La2CoIn (Cmcm)

The starting structure is a calculated one from the Alexandria database (agm005727707).

VASP relaxed the cell in r2SCAN, with PBE PAW potentials (Co, In_d, La), a 450 eV cutoff, Gaussian smearing of 0.1 eV. That geometry also served for vdW-DF2 (VASP). A copy was also relaxed with PBEsol (VASP) and the machine-learned potential PET-OMat-S.

Computing times, on virtual CPUs of a shared Intel Xeon server
Method | k-points | One run
r2SCAN (VASP) | 10×6×10 | not given
r2SCAN (GPAW) | 10×6×10 | 3 h on 8 CPUs
PBEsol (VASP) | 10×6×10 | not given
vdW-DF2 (VASP) | 10×6×10 | not given
PET-OMat-S | n/a | under 1 s on 1 CPU
PBEsol+DMFT (w2dynamics) | 10×6×10 | not given
One run is the wall time to compute the 8-atom cell from scratch, at fixed geometry with those k-points, plus any analysis of its bands, orbitals and charges, which differs between methods. DMFT's k-points and times are for primitive cells, which can have fewer atoms, and one run covers its bands and all the iterations of its loop.

The properties listed below are for a state with no moment on Co. vdW-DF2 is the second nonlocal van der Waals functional, made for molecules. The density of states is a broadened average over interpolated bands, and can be 20% or more from the value at the Fermi level itself.

{"space_group": "Cmcm (No. 63)", "abc_angstrom": [3.865, 15.678, 7.185], "angles": [90, 90, 90], "sites": [["Co", "4c", 0, 0.6738, 0.25], ["In", "4c", 0, 0.5031, 0.25], ["La", "8f", 0, 0.1466, 0.0018]]}

Property | r2SCAN | PBEsol | PET-OMat-S | vdW-DF2
Formation energy (eV/atom) | −0.288 | −0.290 | −0.305 | n/a
Volume per atom (Å³) | 27.21 | 25.82 | 27.54 | n/a
Bulk modulus (GPa) | n/a | n/a | 41 | n/a
Density of states within 0.4 eV of E_F (states/eV per atom) | 0.72 | 0.80 | n/a | 0.80

It has no band gap in r2SCAN. Dynamical mean-field theory (PBEsol+DMFT in w2dynamics; U = 7.3 eV and J = 0.88 eV on Co d; no 4f states) describes the paramagnet at 600 K. Such results depend on U and J. The paramagnet is a Fermi liquid. It has a mass enhancement of 1.1 and no large unscreened d moment.

At 0 K, PET-OMat-S finds no imaginary vibration in a supercell of 16 atoms.